Trigonal LaYCF from first principles

This crystal was modelled from La2CF (R-3m; itself made from La2CCl by substitution) by making a 3 + 3 superlattice of La and Y (0001) planes.

Method
We optimised the atoms and lattice with plane-wave PBEsol in Quantum ESPRESSO, keeping the symmetry. For comparison we relaxed it with the machine-learned potential PET-MAD-S 1.6.

Computing times, on virtual CPUs of a shared server
Method | k-points | One run
PBEsol (Quantum ESPRESSO) | 11×11×2 | 5 min on 8 CPUs
PET-MAD-S 1.6 | n/a | under 1 s on 1 CPU
One run is the wall time to compute the 12-atom cell from scratch, at fixed geometry with those k-points, plus any analysis of its bands, orbitals and charges, which differs between methods.

The density of states is a broadened average over interpolated bands, and can be 20% or more from the value at the Fermi level itself. The formation energy's elemental references include diamond-cubic C.

Structure
The crystal is trigonal (P3m1). Its primitive cell in extended XYZ format, in Å:
12
Lattice="3.6202 0 0 -1.8101 3.1352 0 0 0 18.3049" pbc="T T T"
C 1.81 1.045 3.17
C 0 0 8.787
C 0 2.09 15.335
F 0 0 0.457
F 0 2.09 5.963
F 1.81 1.045 12.078
Y 0 2.09 1.866
Y 1.81 1.045 7.599
Y 0 0 4.438
La 0 0 13.87
La 0 2.09 10.334
La 1.81 1.045 16.779

Properties
Property | PBEsol | PET-MAD-S 1.6
Formation energy (eV/atom) | −1.546 | −1.753
Volume per atom (Å³) | 17.31 | 18.11
Bulk modulus (GPa) | n/a | 75
Density of states within 0.4 eV of E_F (states/eV per atom) | 0.35 | n/a

It has no band gap in PBEsol, and the states at the Fermi level are mainly La d and Y d.

Stability
At 0 K, PET-MAD-S 1.6 finds no imaginary vibration in a supercell of 48 atoms.